Computed properties of Pt3Au2 (R-3m)

The starting structure is a calculated one from the Alexandria database (agm003193317).

How was it computed?
We optimised the atoms and lattice with plane-wave r2SCAN in VASP, keeping the symmetry. For comparison we relaxed it with PBEsol (VASP) and the machine-learned potential PET-OMat-S.

Computing times, on virtual CPUs of a shared Intel Xeon server
Method | k-points | One run
r2SCAN (VASP) | 15×15×15 | 7.4 min on 2 CPUs
PBEsol (VASP) | 15×15×15 | 4.3 min on 1 CPU
TASK (VASP) | 15×15×15 | 4.6 min on 2 CPUs
PET-OMat-S | n/a | under 1 s on 1 CPU
One run is the wall time to compute the 5-atom cell from scratch, at fixed geometry with those k-points, plus any analysis of its bands, orbitals and charges, which differs between methods.

The density of states is a broadened average over interpolated bands, and can be 20% or more from the value at the Fermi level itself.

What does the calculation predict?
Property | r2SCAN | PBEsol | PET-OMat-S
Formation energy (eV/atom) | 0.035 | 0.036 | 0.014
Volume per atom (Å³) | 16.14 | 15.74 | 16.43
Bulk modulus (GPa) | n/a | n/a | 193
Density of states at E_F (states/eV per atom) | 0.94 | 1.00 | n/a

It has no band gap in r2SCAN, and the states at the Fermi level are mainly Pt d.

What is known of its stability?
At 0 K, PET-OMat-S finds no imaginary vibration in a supercell of 80 atoms. In r2SCAN it is unstable against its elements.

Where are the atoms?
The crystal is trigonal (R-3m). Its primitive cell in POSCAR format:
Pt3Au2
1.0
2.8149 0 0
-1.4075 -2.4378 0
0 1.6252 -11.7632
Pt Au
3 2
Direct
0 0 0
0.801 0.6019 0.4029
0.199 0.3981 0.5971
0.5994 0.1988 0.7982
0.4006 0.8012 0.2018